Relaxed structures: Sr4In2Au6Sn3Ge5

In Sr4In2Au6Sn3Ge5, every Au atom was replaced by Cu, Zn, Ag or Hg. Each began in the structure of Sr4In2Au6Sn3Ge5, and the atoms and the lattice relaxed within its symmetry.

Sr4In2Au6Sn3Ge5 (Fmm2), relaxed in PBEsol:
{"group": "Fmm2", "cell": {"a": 8.838, "b": 8.975, "c": 23.148}, "sites": [["Au", "4a", 0, 0, 0.0702], ["Au", "4a", 0, 0, 0.5668], ["Au", "8b", 0.25, 0.25, 0.4293], ["Au", "8d", 0.2396, 0, 0.2539], ["Ge", "4a", 0, 0, 0.1779], ["Ge", "8b", 0.25, 0.25, 0.3215], ["Ge", "8c", 0, 0.2497, 0.0002], ["In", "8c", 0, 0.238, 0.2519], ["Sn", "4a", 0, 0, 0.6816], ["Sn", "8d", 0.2473, 0, 0.9978], ["Sr", "4a", 0, 0, 0.3759], ["Sr", "4a", 0, 0, 0.8722], ["Sr", "8b", 0.25, 0.25, 0.1231]]}

Sr4In2Au6Sn3Ge5 (Fmm2), relaxed in HISS:
{"group": "Fmm2", "cell": {"a": 8.863, "b": 8.966, "c": 23.377}, "sites": [["Au", "4a", 0, 0, 0.0712], ["Au", "4a", 0, 0, 0.5675], ["Au", "8b", 0.25, 0.25, 0.4284], ["Au", "8d", 0.2397, 0, 0.2535], ["Ge", "4a", 0, 0, 0.1788], ["Ge", "8b", 0.25, 0.25, 0.3209], ["Ge", "8c", 0, 0.2497, 0.9995], ["In", "8c", 0, 0.2394, 0.252], ["Sn", "4a", 0, 0, 0.6816], ["Sn", "8d", 0.2472, 0, 0.9984], ["Sr", "4a", 0, 0, 0.3757], ["Sr", "4a", 0, 0, 0.8722], ["Sr", "8b", 0.25, 0.25, 0.1237]]}

Sr4In2Au6Sn3Ge5 (Fmm2), relaxed in HSE06:
{"group": "Fmm2", "cell": {"a": 8.888, "b": 9.024, "c": 23.437}, "sites": [["Au", "4a", 0, 0, 0.071], ["Au", "4a", 0, 0, 0.5672], ["Au", "8b", 0.25, 0.25, 0.4288], ["Au", "8d", 0.24, 0, 0.2537], ["Ge", "4a", 0, 0, 0.1785], ["Ge", "8b", 0.25, 0.25, 0.3212], ["Ge", "8c", 0, 0.2497, 0.9999], ["In", "8c", 0, 0.2391, 0.252], ["Sn", "4a", 0, 0, 0.6814], ["Sn", "8d", 0.2471, 0, 0.998], ["Sr", "4a", 0, 0, 0.3758], ["Sr", "4a", 0, 0, 0.8723], ["Sr", "8b", 0.25, 0.25, 0.1233]]}

Sr4In2Cu6Sn3Ge5 (Fmm2), relaxed in PBEsol:
{"group": "Fmm2", "cell": {"a": 8.568, "b": 8.65, "c": 22.206}, "sites": [["Cu", "4a", 0, 0, 0.0668], ["Cu", "4a", 0, 0, 0.5635], ["Cu", "8b", 0.25, 0.25, 0.4325], ["Cu", "8d", 0.2389, 0, 0.2537], ["Ge", "4a", 0, 0, 0.1747], ["Ge", "8b", 0.25, 0.25, 0.3246], ["Ge", "8c", 0, 0.2499, 0.9992], ["In", "8c", 0, 0.2365, 0.2522], ["Sn", "4a", 0, 0, 0.6789], ["Sn", "8d", 0.2476, 0, 0.9985], ["Sr", "4a", 0, 0, 0.3779], ["Sr", "4a", 0, 0, 0.8746], ["Sr", "8b", 0.25, 0.25, 0.121]]}

Sr4In2Cu6Sn3Ge5 (Fmm2), relaxed in HSE06:
{"group": "Fmm2", "cell": {"a": 8.603, "b": 8.721, "c": 22.806}, "sites": [["Cu", "4a", 0, 0, 0.0687], ["Cu", "4a", 0, 0, 0.5648], ["Cu", "8b", 0.25, 0.25, 0.431], ["Cu", "8d", 0.2408, 0, 0.2543], ["Ge", "4a", 0, 0, 0.1765], ["Ge", "8b", 0.25, 0.25, 0.3237], ["Ge", "8c", 0, 0.2496, 0.9991], ["In", "8c", 0, 0.2386, 0.2522], ["Sn", "4a", 0, 0, 0.6791], ["Sn", "8d", 0.2472, 0, 0.9985], ["Sr", "4a", 0, 0, 0.3774], ["Sr", "4a", 0, 0, 0.8746], ["Sr", "8b", 0.25, 0.25, 0.1206]]}

Sr4In2Zn6Sn3Ge5 (Fmm2), relaxed in PBEsol:
{"group": "Fmm2", "cell": {"a": 9.04, "b": 9.25, "c": 21.608}, "sites": [["Ge", "4a", 0, 0, 0.3207], ["Ge", "8b", 0.25, 0.25, 0.1797], ["Ge", "8d", 0.2476, 0, 0.502], ["In", "8d", 0.2399, 0, 0.2464], ["Sn", "4a", 0, 0, 0.8199], ["Sn", "8c", 0, 0.246, 0.5003], ["Sr", "4a", 0, 0, 0.1188], ["Sr", "4a", 0, 0, 0.6246], ["Sr", "8b", 0.25, 0.25, 0.3778], ["Zn", "4a", 0, 0, 0.4342], ["Zn", "4a", 0, 0, 0.9403], ["Zn", "8b", 0.25, 0.25, 0.0667], ["Zn", "8c", 0, 0.243, 0.2478]]}

Sr4In2Zn6Sn3Ge5 (Fmm2), relaxed in HSE06:
{"group": "Fmm2", "cell": {"a": 9.198, "b": 9.298, "c": 21.947}, "sites": [["Ge", "4a", 0, 0, 0.3194], ["Ge", "8b", 0.25, 0.25, 0.1799], ["Ge", "8d", 0.2471, 0, 0.5013], ["In", "8d", 0.2411, 0, 0.2471], ["Sn", "4a", 0, 0, 0.8197], ["Sn", "8c", 0, 0.2455, 0.5007], ["Sr", "4a", 0, 0, 0.1184], ["Sr", "4a", 0, 0, 0.6241], ["Sr", "8b", 0.25, 0.25, 0.3791], ["Zn", "4a", 0, 0, 0.4332], ["Zn", "4a", 0, 0, 0.9398], ["Zn", "8b", 0.25, 0.25, 0.0668], ["Zn", "8c", 0, 0.2437, 0.2476]]}

Sr4In2Ag6Sn3Ge5 (Fmm2), relaxed in PBEsol:
{"group": "Fmm2", "cell": {"a": 8.755, "b": 8.906, "c": 23.639}, "sites": [["Ag", "4a", 0, 0, 0.0717], ["Ag", "4a", 0, 0, 0.5672], ["Ag", "8b", 0.25, 0.25, 0.4286], ["Ag", "8d", 0.2425, 0, 0.2536], ["Ge", "4a", 0, 0, 0.179], ["Ge", "8b", 0.25, 0.25, 0.3216], ["Ge", "8c", 0, 0.2485, 0], ["In", "8c", 0, 0.2407, 0.2521], ["Sn", "4a", 0, 0, 0.6803], ["Sn", "8d", 0.2462, 0, 0.9981], ["Sr", "4a", 0, 0, 0.3747], ["Sr", "4a", 0, 0, 0.8719], ["Sr", "8b", 0.25, 0.25, 0.1237]]}

Sr4In2Ag6Sn3Ge5 (Fmm2), relaxed in HSE06:
{"group": "Fmm2", "cell": {"a": 8.826, "b": 8.979, "c": 24.095}, "sites": [["Ag", "4a", 0, 0, 0.0728], ["Ag", "4a", 0, 0, 0.5677], ["Ag", "8b", 0.25, 0.25, 0.4278], ["Ag", "8d", 0.2436, 0, 0.2537], ["Ge", "4a", 0, 0, 0.18], ["Ge", "8b", 0.25, 0.25, 0.321], ["Ge", "8c", 0, 0.2477, 0.9997], ["In", "8c", 0, 0.2417, 0.2521], ["Sn", "4a", 0, 0, 0.6804], ["Sn", "8d", 0.2455, 0, 0.9984], ["Sr", "4a", 0, 0, 0.3745], ["Sr", "4a", 0, 0, 0.8719], ["Sr", "8b", 0.25, 0.25, 0.1236]]}

Sr4In2Hg6Sn3Ge5 (Fmm2), unstable to distortion according to a learned potential, relaxed in PBEsol:
{"group": "Fmm2", "cell": {"a": 9.063, "b": 9.977, "c": 22.755}, "sites": [["Ge", "4a", 0, 0, 0.1859], ["Ge", "8b", 0.25, 0.25, 0.317], ["Ge", "8c", 0, 0.2479, 0.0032], ["Hg", "4a", 0, 0, 0.0725], ["Hg", "4a", 0, 0, 0.5643], ["Hg", "8b", 0.25, 0.25, 0.4307], ["Hg", "8d", 0.2445, 0, 0.2599], ["In", "8c", 0, 0.2421, 0.247], ["Sn", "4a", 0, 0, 0.6843], ["Sn", "8d", 0.2429, 0, 0.9948], ["Sr", "4a", 0, 0, 0.3774], ["Sr", "4a", 0, 0, 0.8714], ["Sr", "8b", 0.25, 0.25, 0.1195]]}

Sr4In2Hg6Sn3Ge5 (Fmm2), unstable to distortion according to a learned potential, relaxed in HISS:
{"group": "Fmm2", "cell": {"a": 9.209, "b": 9.977, "c": 22.821}, "sites": [["Ge", "4a", 0, 0, 0.1858], ["Ge", "8b", 0.25, 0.25, 0.3169], ["Ge", "8c", 0, 0.2475, 0.0022], ["Hg", "4a", 0, 0, 0.072], ["Hg", "4a", 0, 0, 0.5644], ["Hg", "8b", 0.25, 0.25, 0.4308], ["Hg", "8d", 0.2449, 0, 0.2571], ["In", "8c", 0, 0.2418, 0.2484], ["Sn", "4a", 0, 0, 0.6844], ["Sn", "8d", 0.244, 0, 0.9962], ["Sr", "4a", 0, 0, 0.3786], ["Sr", "4a", 0, 0, 0.8723], ["Sr", "8b", 0.25, 0.25, 0.1196]]}

Sr4In2Hg6Sn3Ge5 (Fmm2), unstable to distortion according to a learned potential, relaxed in HSE06:
{"group": "Fmm2", "cell": {"a": 9.223, "b": 10.018, "c": 22.955}, "sites": [["Ge", "4a", 0, 0, 0.1858], ["Ge", "8b", 0.25, 0.25, 0.317], ["Ge", "8c", 0, 0.2473, 0.0024], ["Hg", "4a", 0, 0, 0.0723], ["Hg", "4a", 0, 0, 0.5642], ["Hg", "8b", 0.25, 0.25, 0.4308], ["Hg", "8d", 0.2451, 0, 0.2577], ["In", "8c", 0, 0.2422, 0.2481], ["Sn", "4a", 0, 0, 0.684], ["Sn", "8d", 0.2434, 0, 0.9959], ["Sr", "4a", 0, 0, 0.3783], ["Sr", "4a", 0, 0, 0.8723], ["Sr", "8b", 0.25, 0.25, 0.1195]]}

Sr4In2Zn6Sn3Ge5 (Fmm2), held on the lattice of Sr4In2Au6Sn3Ge5, relaxed in r2SCAN:
{"group": "Fmm2", "cell": {"a": 8.91, "b": 9.04, "c": 23.303}, "sites": [["Ge", "4a", 0, 0, 0.1794], ["Ge", "8b", 0.25, 0.25, 0.3224], ["Ge", "8c", 0, 0.2491, 0.9991], ["In", "8c", 0, 0.24, 0.2524], ["Sn", "4a", 0, 0, 0.6801], ["Sn", "8d", 0.2465, 0, 0.9985], ["Sr", "4a", 0, 0, 0.3791], ["Sr", "4a", 0, 0, 0.8756], ["Sr", "8b", 0.25, 0.25, 0.1197], ["Zn", "4a", 0, 0, 0.0668], ["Zn", "4a", 0, 0, 0.562], ["Zn", "8b", 0.25, 0.25, 0.4333], ["Zn", "8d", 0.244, 0, 0.2532]]}

Sr4In2Zn6Sn3Ge5 (Fmm2), held on the lattice of Sr4In2Au6Sn3Ge5, relaxed in PBEsol:
{"group": "Fmm2", "cell": {"a": 8.835, "b": 8.975, "c": 23.152}, "sites": [["Ge", "4a", 0, 0, 0.1785], ["Ge", "8b", 0.25, 0.25, 0.3227], ["Ge", "8c", 0, 0.2493, 0.9991], ["In", "8c", 0, 0.2394, 0.2522], ["Sn", "4a", 0, 0, 0.6799], ["Sn", "8d", 0.2467, 0, 0.9984], ["Sr", "4a", 0, 0, 0.378], ["Sr", "4a", 0, 0, 0.8748], ["Sr", "8b", 0.25, 0.25, 0.1206], ["Zn", "4a", 0, 0, 0.0676], ["Zn", "4a", 0, 0, 0.5629], ["Zn", "8b", 0.25, 0.25, 0.4325], ["Zn", "8d", 0.2441, 0, 0.2537]]}

Sr4In2Zn6Sn3Ge5 (Fmm2), held on the lattice of Sr4In2Au6Sn3Ge5, relaxed in HSE06:
{"group": "Fmm2", "cell": {"a": 8.886, "b": 9.027, "c": 23.433}, "sites": [["Ge", "4a", 0, 0, 0.1798], ["Ge", "8b", 0.25, 0.25, 0.3221], ["Ge", "8c", 0, 0.2488, 0.9993], ["In", "8c", 0, 0.2411, 0.2522], ["Sn", "4a", 0, 0, 0.6798], ["Sn", "8d", 0.2465, 0, 0.9984], ["Sr", "4a", 0, 0, 0.379], ["Sr", "4a", 0, 0, 0.8759], ["Sr", "8b", 0.25, 0.25, 0.1197], ["Zn", "4a", 0, 0, 0.0675], ["Zn", "4a", 0, 0, 0.5625], ["Zn", "8b", 0.25, 0.25, 0.4329], ["Zn", "8d", 0.2448, 0, 0.2532]]}
